Relaxed structures: Sr2CaPd4Sb3

In Sr2CaPd4Sb3, one Pd atom in 12 (site 2 of 3) was replaced by In or Au. All runs used one cell of 30 atoms, in which the atoms and the lattice relaxed.

Sr2CaPd4Sb3 (C222), relaxed in r2SCAN:
{"group": "C222", "cell": {"a": 6.535, "b": 6.541, "c": 11.19}, "sites": [["Ca", "2a", 0, 0, 0], ["Pd", "2c", 0, 0.5, 0.5], ["Pd", "2d", 0, 0, 0.5], ["Pd", "4k", 0.25, 0.25, 0.1426], ["Sb", "2b", 0, 0.5, 0], ["Sb", "4k", 0.25, 0.25, 0.3754], ["Sr", "4k", 0.25, 0.25, 0.7262]]}

Sr2CaPd4Sb3 (C222), relaxed in PBEsol:
{"group": "C222", "cell": {"a": 6.477, "b": 6.483, "c": 11.063}, "sites": [["Ca", "2a", 0, 0, 0], ["Pd", "2c", 0, 0.5, 0.5], ["Pd", "2d", 0, 0, 0.5], ["Pd", "4k", 0.25, 0.25, 0.1418], ["Sb", "2b", 0, 0.5, 0], ["Sb", "4k", 0.25, 0.25, 0.3754], ["Sr", "4k", 0.25, 0.25, 0.7278]]}

Sr2CaPd4Sb3 (C222), relaxed in r2SCAN+D3(BJ):
{"group": "C222", "cell": {"a": 6.483, "b": 6.489, "c": 11.136}, "sites": [["Ca", "2a", 0, 0, 0], ["Pd", "2c", 0, 0.5, 0.5], ["Pd", "2d", 0, 0, 0.5], ["Pd", "4k", 0.25, 0.25, 0.1424], ["Sb", "2b", 0, 0.5, 0], ["Sb", "4k", 0.25, 0.25, 0.3749], ["Sr", "4k", 0.25, 0.25, 0.7278]]}

Sr2CaPd4Sb3 (C222), relaxed in HSE06:
{"group": "C222", "cell": {"a": 6.562, "b": 6.565, "c": 11.113}, "sites": [["Ca", "2a", 0, 0, 0], ["Pd", "2c", 0, 0.5, 0.5], ["Pd", "2d", 0, 0, 0.5], ["Pd", "4k", 0.25, 0.25, 0.143], ["Sb", "2b", 0, 0.5, 0], ["Sb", "4k", 0.25, 0.25, 0.3774], ["Sr", "4k", 0.25, 0.25, 0.7247]]}

In substituting for Pd (site 2 of 3) in Sr2CaPd4Sb3 (C222), 1 in 12, relaxed in r2SCAN:
{"group": "C222", "cell": {"a": 6.477, "b": 19.449, "c": 11.556}, "sites": [["Ca", "2a", 0, 0, 0], ["Ca", "4g", 0, 0.3309, 0], ["In", "2d", 0, 0, 0.5], ["Pd", "2c", 0, 0.5, 0.5], ["Pd", "4h", 0, 0.1633, 0.5], ["Pd", "4h", 0, 0.3342, 0.5], ["Pd", "4k", 0.25, 0.25, 0.85], ["Pd", "8l", 0.2496, 0.4167, 0.1386], ["Sb", "2b", 0, 0.5, 0], ["Sb", "4g", 0, 0.1674, 0], ["Sb", "4k", 0.25, 0.25, 0.622], ["Sb", "8l", 0.2366, 0.4137, 0.3635], ["Sr", "4k", 0.25, 0.25, 0.2754], ["Sr", "8l", 0.2472, 0.0852, 0.7359]]}

In substituting for Pd (site 2 of 3) in Sr2CaPd4Sb3 (C222), 1 in 12, relaxed in PBEsol:
{"group": "C222", "cell": {"a": 6.426, "b": 19.292, "c": 11.401}, "sites": [["Ca", "2a", 0, 0, 0], ["Ca", "4g", 0, 0.331, 0], ["In", "2d", 0, 0, 0.5], ["Pd", "2c", 0, 0.5, 0.5], ["Pd", "4h", 0, 0.1635, 0.5], ["Pd", "4h", 0, 0.3338, 0.5], ["Pd", "4k", 0.25, 0.25, 0.8517], ["Pd", "8l", 0.2494, 0.4165, 0.1377], ["Sb", "2b", 0, 0.5, 0], ["Sb", "4g", 0, 0.1675, 0], ["Sb", "4k", 0.25, 0.25, 0.6224], ["Sb", "8l", 0.2348, 0.4133, 0.3634], ["Sr", "4k", 0.25, 0.25, 0.2731], ["Sr", "8l", 0.2458, 0.0851, 0.7368]]}

In substituting for Pd (site 2 of 3) in Sr2CaPd4Sb3 (C222), 1 in 12, relaxed in r2SCAN+D3(BJ):
{"group": "C222", "cell": {"a": 6.422, "b": 19.281, "c": 11.508}, "sites": [["Ca", "2a", 0, 0, 0], ["Ca", "4g", 0, 0.3311, 0], ["In", "2d", 0, 0, 0.5], ["Pd", "2c", 0, 0.5, 0.5], ["Pd", "4h", 0, 0.1632, 0.5], ["Pd", "4h", 0, 0.3342, 0.5], ["Pd", "4k", 0.25, 0.25, 0.8503], ["Pd", "8l", 0.2498, 0.4166, 0.1387], ["Sb", "2b", 0, 0.5, 0], ["Sb", "4g", 0, 0.1675, 0], ["Sb", "4k", 0.25, 0.25, 0.6227], ["Sb", "8l", 0.2366, 0.4137, 0.3631], ["Sr", "4k", 0.25, 0.25, 0.2733], ["Sr", "8l", 0.2468, 0.085, 0.7372]]}

In substituting for Pd (site 2 of 3) in Sr2CaPd4Sb3 (C222), 1 in 12, relaxed in HSE06:
{"group": "C222", "cell": {"a": 6.479, "b": 19.461, "c": 11.552}, "sites": [["Ca", "2a", 0, 0, 0], ["Ca", "4g", 0, 0.3308, 0], ["In", "2d", 0, 0, 0.5], ["Pd", "2c", 0, 0.5, 0.5], ["Pd", "4h", 0, 0.1635, 0.5], ["Pd", "4h", 0, 0.3343, 0.5], ["Pd", "4k", 0.25, 0.25, 0.8484], ["Pd", "8l", 0.2497, 0.4167, 0.1394], ["Sb", "2b", 0, 0.5, 0], ["Sb", "4g", 0, 0.1676, 0], ["Sb", "4k", 0.25, 0.25, 0.6204], ["Sb", "8l", 0.2382, 0.4137, 0.3645], ["Sr", "4k", 0.25, 0.25, 0.2778], ["Sr", "8l", 0.2489, 0.0849, 0.7346]]}

Au substituting for Pd (site 2 of 3) in Sr2CaPd4Sb3 (C222), 1 in 12, relaxed in r2SCAN:
{"group": "C222", "cell": {"a": 6.546, "b": 19.658, "c": 11.233}, "sites": [["Au", "2d", 0, 0, 0.5], ["Ca", "2a", 0, 0, 0], ["Ca", "4g", 0, 0.3333, 0], ["Pd", "2c", 0, 0.5, 0.5], ["Pd", "4h", 0, 0.1689, 0.5], ["Pd", "4h", 0, 0.3321, 0.5], ["Pd", "4k", 0.25, 0.25, 0.8581], ["Pd", "8l", 0.2499, 0.0833, 0.141], ["Sb", "2b", 0, 0.5, 0], ["Sb", "4g", 0, 0.1667, 0], ["Sb", "4k", 0.25, 0.25, 0.6261], ["Sb", "8l", 0.2439, 0.4143, 0.3725], ["Sr", "4k", 0.25, 0.25, 0.2729], ["Sr", "8l", 0.2475, 0.0827, 0.7255]]}

Au substituting for Pd (site 2 of 3) in Sr2CaPd4Sb3 (C222), 1 in 12, relaxed in PBEsol:
{"group": "C222", "cell": {"a": 6.483, "b": 19.47, "c": 11.119}, "sites": [["Au", "2d", 0, 0, 0.5], ["Ca", "2a", 0, 0, 0], ["Ca", "4g", 0, 0.3334, 0], ["Pd", "2c", 0, 0.5, 0.5], ["Pd", "4h", 0, 0.1687, 0.5], ["Pd", "4h", 0, 0.3317, 0.5], ["Pd", "4k", 0.25, 0.25, 0.8591], ["Pd", "8l", 0.25, 0.4167, 0.1405], ["Sb", "2b", 0, 0.5, 0], ["Sb", "4g", 0, 0.1666, 0], ["Sb", "4k", 0.25, 0.25, 0.6266], ["Sb", "8l", 0.2435, 0.4142, 0.3726], ["Sr", "4k", 0.25, 0.25, 0.2709], ["Sr", "8l", 0.2473, 0.0828, 0.7274]]}

Au substituting for Pd (site 2 of 3) in Sr2CaPd4Sb3 (C222), 1 in 12, relaxed in r2SCAN+D3(BJ):
{"group": "C222", "cell": {"a": 6.487, "b": 19.482, "c": 11.197}, "sites": [["Au", "2d", 0, 0, 0.5], ["Ca", "2a", 0, 0, 0], ["Ca", "4g", 0, 0.3333, 0], ["Pd", "2c", 0, 0.5, 0.5], ["Pd", "4h", 0, 0.1686, 0.5], ["Pd", "4h", 0, 0.3321, 0.5], ["Pd", "4k", 0.25, 0.25, 0.858], ["Pd", "8l", 0.2499, 0.0833, 0.141], ["Sb", "2b", 0, 0.5, 0], ["Sb", "4g", 0, 0.1667, 0], ["Sb", "4k", 0.25, 0.25, 0.6267], ["Sb", "8l", 0.2437, 0.4144, 0.3718], ["Sr", "4k", 0.25, 0.25, 0.271], ["Sr", "8l", 0.2473, 0.0828, 0.7274]]}

Au substituting for Pd (site 2 of 3) in Sr2CaPd4Sb3 (C222), 1 in 12, relaxed in HSE06:
{"group": "C222", "cell": {"a": 6.58, "b": 19.754, "c": 11.132}, "sites": [["Au", "2d", 0, 0, 0.5], ["Ca", "2a", 0, 0, 0], ["Ca", "4g", 0, 0.333, 0], ["Pd", "2c", 0, 0.5, 0.5], ["Pd", "4h", 0, 0.1681, 0.5], ["Pd", "4h", 0, 0.3324, 0.5], ["Pd", "4k", 0.25, 0.25, 0.8573], ["Pd", "8l", 0.25, 0.0834, 0.1404], ["Sb", "2b", 0, 0.5, 0], ["Sb", "4g", 0, 0.1668, 0], ["Sb", "4k", 0.25, 0.25, 0.6231], ["Sb", "8l", 0.244, 0.4146, 0.3739], ["Sr", "4k", 0.25, 0.25, 0.2755], ["Sr", "8l", 0.2484, 0.083, 0.7243]]}
